Relaxed structures: Ge5Si

One point defect at a time was put into Ge5Si: Ge-on-Si antisite; Ge vacancy (site 5 of 5); Li interstitial. The perfect cell has 48 atoms. Its lattice was held, and the atoms relaxed.

Ge5Si (P63mc), relaxed in PBE (GPAW):
{"group": "P6_3mc", "cell": {"a": 4.026, "c": 19.917}, "sites": [["Ge", "2b", "1/3", "2/3", 0.1887], ["Ge", "2b", "1/3", "2/3", 0.3145], ["Ge", "2b", "1/3", "2/3", 0.5202], ["Ge", "2b", "1/3", "2/3", 0.6457], ["Ge", "2b", "1/3", "2/3", 0.9769], ["Si", "2b", "1/3", "2/3", 0.8541]]}

A neutral Ge-on-Si antisite in Ge5Si (P63mc), 48-atom cell, relaxed in PBE (GPAW):
{"group": "P3m1", "cell": {"a": 8.051, "c": 19.917}, "sites": [["Ge", "1a", 0, 0, 0.0204], ["Ge", "1a", 0, 0, 0.146], ["Ge", "1a", 0, 0, 0.3544], ["Ge", "1a", 0, 0, 0.4794], ["Ge", "1a", 0, 0, 0.6885], ["Ge", "1a", 0, 0, 0.8143], ["Ge", "1b", "1/3", "2/3", 0.1884], ["Ge", "1b", "1/3", "2/3", 0.3143], ["Ge", "1b", "1/3", "2/3", 0.5202], ["Ge", "1b", "1/3", "2/3", 0.6458], ["Ge", "1b", "1/3", "2/3", 0.9767], ["Ge", "3d", 0.0001, 0.5, 0.4769], ["Ge", "3d", 0.0001, 0.5, 0.0198], ["Ge", "3d", 0.0002, 0.5001, 0.689], ["Ge", "3d", 0.0002, 0.5001, 0.1451], ["Ge", "3d", 0.333, 0.1665, 0.9768], ["Ge", "3d", 0.334, 0.167, 0.6461], ["Ge", "3d", 0.3343, 0.1671, 0.1881], ["Ge", "3d", 0.3344, 0.1672, 0.5207], ["Ge", "3d", 0.3381, 0.169, 0.3137], ["Ge", "3d", 0.5, 0, 0.8147], ["Si", "1b", "1/3", "2/3", 0.8541], ["Si", "3d", 0.3331, 0.1665, 0.8541], ["Si", "3d", 0.5001, 0.0002, 0.3541]]}

A neutral Ge vacancy (site 5 of 5) in Ge5Si (P63mc), 48-atom cell, spin-polarized, relaxed in PBE (GPAW):
{"group": "P3m1", "cell": {"a": 8.051, "c": 19.917}, "sites": [["Ge", "1a", 0, 0, 0.0204], ["Ge", "1a", 0, 0, 0.1464], ["Ge", "1a", 0, 0, 0.6884], ["Ge", "1a", 0, 0, 0.8143], ["Ge", "1b", "1/3", "2/3", 0.1907], ["Ge", "1b", "1/3", "2/3", 0.3164], ["Ge", "1b", "1/3", "2/3", 0.5166], ["Ge", "1b", "1/3", "2/3", 0.6426], ["Ge", "1b", "1/3", "2/3", 0.9773], ["Ge", "3d", 0, 0.5, 0.8118], ["Ge", "3d", 0.2888, 0.1444, 0.5123], ["Ge", "3d", 0.3293, 0.1646, 0.6403], ["Ge", "3d", 0.3303, 0.1651, 0.3196], ["Ge", "3d", 0.3305, 0.1652, 0.1919], ["Ge", "3d", 0.3342, 0.1671, 0.9767], ["Ge", "3d", 0.5003, 0.0007, 0.0215], ["Ge", "3d", 0.5004, 0.0008, 0.1482], ["Ge", "3d", 0.5007, 0.0014, 0.6844], ["Ge", "3d", 0.5038, 0.0075, 0.4802], ["Si", "1a", 0, 0, 0.3649], ["Si", "1b", "1/3", "2/3", 0.8527], ["Si", "3d", 0.0013, 0.5007, 0.3572], ["Si", "3d", 0.3345, 0.1673, 0.8531]]}

A neutral Li interstitial in Ge5Si (P63mc), 48-atom cell, relaxed in PBE (GPAW):
{"group": "P3m1", "cell": {"a": 8.051, "c": 19.917}, "sites": [["Ge", "1a", 0, 0, 0.0201], ["Ge", "1a", 0, 0, 0.1459], ["Ge", "1a", 0, 0, 0.4767], ["Ge", "1a", 0, 0, 0.6891], ["Ge", "1a", 0, 0, 0.8146], ["Ge", "1b", "1/3", "2/3", 0.1886], ["Ge", "1b", "1/3", "2/3", 0.3146], ["Ge", "1b", "1/3", "2/3", 0.5167], ["Ge", "1b", "1/3", "2/3", 0.6422], ["Ge", "1b", "1/3", "2/3", 0.9794], ["Ge", "3d", 0.0048, 0.5024, 0.816], ["Ge", "3d", 0.005, 0.5025, 0.6877], ["Ge", "3d", 0.3321, 0.1661, 0.645], ["Ge", "3d", 0.3331, 0.1665, 0.1886], ["Ge", "3d", 0.3331, 0.1665, 0.3145], ["Ge", "3d", 0.3335, 0.1668, 0.9776], ["Ge", "3d", 0.3337, 0.1668, 0.5191], ["Ge", "3d", 0.5001, 0.0002, 0.1464], ["Ge", "3d", 0.5005, 0.0011, 0.0207], ["Ge", "3d", 0.5007, 0.0014, 0.476], ["Li", "1c", "2/3", "1/3", 0.751], ["Si", "1a", 0, 0, 0.354], ["Si", "1b", "1/3", "2/3", 0.8574], ["Si", "3d", 0.3318, 0.1659, 0.8553], ["Si", "3d", 0.5001, 0.0003, 0.3536]]}
